Relaxed structures: Pt3Ni4Ge4

A uniaxial stress strained Pt3Ni4Ge4 along [0001]. Positive strain is tensile. Indices refer to the conventional cell of the ordered crystal (P3m1). The atoms and the rest of the lattice relaxed, so that the only stress is the imposed one.

Pt3Ni4Ge4 (P3m1), relaxed in PBEsol (VASP):
{"group": "P3m1", "cell": {"a": 3.972, "c": 11.192}, "sites": [["Ge", "1b", "1/3", "2/3", 0.014], ["Ge", "1b", "1/3", "2/3", 0.4816], ["Ge", "1c", "2/3", "1/3", 0.2224], ["Ge", "1c", "2/3", "1/3", 0.7096], ["Ni", "1a", 0, 0, 0.1419], ["Ni", "1a", 0, 0, 0.6212], ["Ni", "1b", "1/3", "2/3", 0.2436], ["Ni", "1c", "2/3", "1/3", 0.5021], ["Pt", "1a", 0, 0, 0.3728], ["Pt", "1a", 0, 0, 0.9185], ["Pt", "1b", "1/3", "2/3", 0.7722]]}

Pt3Ni4Ge4 (P3m1), +0.8% uniaxial strain along [0001], relaxed in r2SCAN (VASP):
{"group": "P3m1", "cell": {"a": 3.946, "c": 11.595}, "sites": [["Ge", "1b", "1/3", "2/3", 0.0138], ["Ge", "1b", "1/3", "2/3", 0.4705], ["Ge", "1c", "2/3", "1/3", 0.2154], ["Ge", "1c", "2/3", "1/3", 0.7065], ["Ni", "1a", 0, 0, 0.1437], ["Ni", "1a", 0, 0, 0.6222], ["Ni", "1b", "1/3", "2/3", 0.2458], ["Ni", "1c", "2/3", "1/3", 0.507], ["Pt", "1a", 0, 0, 0.3729], ["Pt", "1a", 0, 0, 0.9248], ["Pt", "1b", "1/3", "2/3", 0.7774]]}

Pt3Ni4Ge4 (P3m1), +0.8% uniaxial strain along [0001], relaxed in PBEsol (VASP):
{"group": "P3m1", "cell": {"a": 3.962, "c": 11.282}, "sites": [["Ge", "1b", "1/3", "2/3", 0.0142], ["Ge", "1b", "1/3", "2/3", 0.4793], ["Ge", "1c", "2/3", "1/3", 0.2207], ["Ge", "1c", "2/3", "1/3", 0.7087], ["Ni", "1a", 0, 0, 0.1423], ["Ni", "1a", 0, 0, 0.6211], ["Ni", "1b", "1/3", "2/3", 0.2445], ["Ni", "1c", "2/3", "1/3", 0.5029], ["Pt", "1a", 0, 0, 0.3728], ["Pt", "1a", 0, 0, 0.9198], ["Pt", "1b", "1/3", "2/3", 0.7737]]}

Pt3Ni4Ge4 (P3m1), +1.6% uniaxial strain along [0001], relaxed in r2SCAN (VASP):
{"group": "P3m1", "cell": {"a": 3.937, "c": 11.687}, "sites": [["Ge", "1b", "1/3", "2/3", 0.0138], ["Ge", "1b", "1/3", "2/3", 0.4691], ["Ge", "1c", "2/3", "1/3", 0.2139], ["Ge", "1c", "2/3", "1/3", 0.7059], ["Ni", "1a", 0, 0, 0.1435], ["Ni", "1a", 0, 0, 0.6225], ["Ni", "1b", "1/3", "2/3", 0.2469], ["Ni", "1c", "2/3", "1/3", 0.5078], ["Pt", "1a", 0, 0, 0.3729], ["Pt", "1a", 0, 0, 0.9254], ["Pt", "1b", "1/3", "2/3", 0.7783]]}

Pt3Ni4Ge4 (P3m1), +1.6% uniaxial strain along [0001], relaxed in PBEsol (VASP):
{"group": "P3m1", "cell": {"a": 3.952, "c": 11.372}, "sites": [["Ge", "1b", "1/3", "2/3", 0.0144], ["Ge", "1b", "1/3", "2/3", 0.4774], ["Ge", "1c", "2/3", "1/3", 0.2191], ["Ge", "1c", "2/3", "1/3", 0.7078], ["Ni", "1a", 0, 0, 0.1425], ["Ni", "1a", 0, 0, 0.621], ["Ni", "1b", "1/3", "2/3", 0.2454], ["Ni", "1c", "2/3", "1/3", 0.5037], ["Pt", "1a", 0, 0, 0.3728], ["Pt", "1a", 0, 0, 0.9209], ["Pt", "1b", "1/3", "2/3", 0.7749]]}

Pt3Ni4Ge4 (P3m1), +2.4% uniaxial strain along [0001], relaxed in r2SCAN (VASP):
{"group": "P3m1", "cell": {"a": 3.926, "c": 11.779}, "sites": [["Ge", "1b", "1/3", "2/3", 0.014], ["Ge", "1b", "1/3", "2/3", 0.4684], ["Ge", "1c", "2/3", "1/3", 0.213], ["Ge", "1c", "2/3", "1/3", 0.7052], ["Ni", "1a", 0, 0, 0.1431], ["Ni", "1a", 0, 0, 0.6227], ["Ni", "1b", "1/3", "2/3", 0.2479], ["Ni", "1c", "2/3", "1/3", 0.5082], ["Pt", "1a", 0, 0, 0.3729], ["Pt", "1a", 0, 0, 0.9257], ["Pt", "1b", "1/3", "2/3", 0.7789]]}

Pt3Ni4Ge4 (P3m1), +2.4% uniaxial strain along [0001], relaxed in PBEsol (VASP):
{"group": "P3m1", "cell": {"a": 3.942, "c": 11.461}, "sites": [["Ge", "1b", "1/3", "2/3", 0.0145], ["Ge", "1b", "1/3", "2/3", 0.4756], ["Ge", "1c", "2/3", "1/3", 0.2176], ["Ge", "1c", "2/3", "1/3", 0.707], ["Ni", "1a", 0, 0, 0.1427], ["Ni", "1a", 0, 0, 0.6211], ["Ni", "1b", "1/3", "2/3", 0.2464], ["Ni", "1c", "2/3", "1/3", 0.5044], ["Pt", "1a", 0, 0, 0.3728], ["Pt", "1a", 0, 0, 0.9219], ["Pt", "1b", "1/3", "2/3", 0.776]]}

Pt3Ni4Ge4 (P3m1), +2.4% uniaxial strain along [0001], other dimensions held, relaxed in r2SCAN (VASP):
{"group": "P3m1", "cell": {"a": 3.956, "c": 11.779}, "sites": [["Ge", "1b", "1/3", "2/3", 0.0121], ["Ge", "1b", "1/3", "2/3", 0.4669], ["Ge", "1c", "2/3", "1/3", 0.2126], ["Ge", "1c", "2/3", "1/3", 0.7056], ["Ni", "1a", 0, 0, 0.1446], ["Ni", "1a", 0, 0, 0.6238], ["Ni", "1b", "1/3", "2/3", 0.2477], ["Ni", "1c", "2/3", "1/3", 0.5083], ["Pt", "1a", 0, 0, 0.3736], ["Pt", "1a", 0, 0, 0.9264], ["Pt", "1b", "1/3", "2/3", 0.7784]]}

Pt3Ni4Ge4 (P3m1), +2.4% uniaxial strain along [0001], other dimensions held, relaxed in PBEsol (VASP):
{"group": "P3m1", "cell": {"a": 3.972, "c": 11.461}, "sites": [["Ge", "1b", "1/3", "2/3", 0.0131], ["Ge", "1b", "1/3", "2/3", 0.4747], ["Ge", "1c", "2/3", "1/3", 0.218], ["Ge", "1c", "2/3", "1/3", 0.7076], ["Ni", "1a", 0, 0, 0.1435], ["Ni", "1a", 0, 0, 0.6218], ["Ni", "1b", "1/3", "2/3", 0.2459], ["Ni", "1c", "2/3", "1/3", 0.5045], ["Pt", "1a", 0, 0, 0.3734], ["Pt", "1a", 0, 0, 0.9221], ["Pt", "1b", "1/3", "2/3", 0.7754]]}
